Crystal record: Ga3B3N4Sb2 (P-6m2)

Ga3B3N4Sb2 was derived from Ga3B3N4P2 (P-6m2; itself made from BN by substitution) by replacing P by Sb.

The geometry is from rev-vdW-DF2 (VASP, 520 eV cutoff) under symmetry constraints.

Computing times, on virtual CPUs of a shared server
Method | k-points | One run
rev-vdW-DF2 (VASP) | 10×10×1 | 3.8 min on 1 CPU
HSE06 (VASP) | 5×5×1 | 9.5 min on 4 CPUs
One run is the wall time to compute the 12-atom cell from scratch, at fixed geometry with those k-points, plus any analysis of its bands, orbitals and charges, which differs between methods.

A machine-learned potential finds that this structure, once disturbed, distorts and gains at least 1676 meV per atom.

The crystal is hexagonal (P-6m2). Its primitive cell in POSCAR format:
Ga3B3N4Sb2
1.0
3.5576 0 0
-1.7788 3.081 0
0 0 18.9798
B N Sb Ga
3 4 2 3
Direct
0.6667 0.3333 0
0.6667 0.3333 0.3267
0.6667 0.3333 0.6733
0.3333 0.6667 0.8269
0.3333 0.6667 0.1731
0 0 0.3275
0 0 0.6725
0 0 0
0.3333 0.6667 0.5
0.6667 0.3333 0.8213
0.6667 0.3333 0.1787
0.6667 0.3333 0.5

Property | rev-vdW-DF2
Formation energy (eV/atom) | 1.615
Volume per atom (Å³) | 17.34

It has no band gap in rev-vdW-DF2.

In rev-vdW-DF2 it is unstable against its elements.